Relaxed structures: Ga4AlSb5

In Ga4AlSb5, every Sb atom was replaced by P or As. Each began in the structure of Ga4AlSb5, and the atoms and the lattice relaxed within its symmetry.

Ga4AlAs5 (I-4), relaxed in PBE (VASP):
{"group": "I-4", "cell": {"a": 9.084, "c": 5.744}, "sites": [["Al", "2d", 0, 0.5, 0.75], ["As", "2a", 0, 0, 0], ["As", "8g", 0.0997, 0.6995, 0.5006], ["Ga", "8g", 0.1001, 0.2, 0.2502]]}
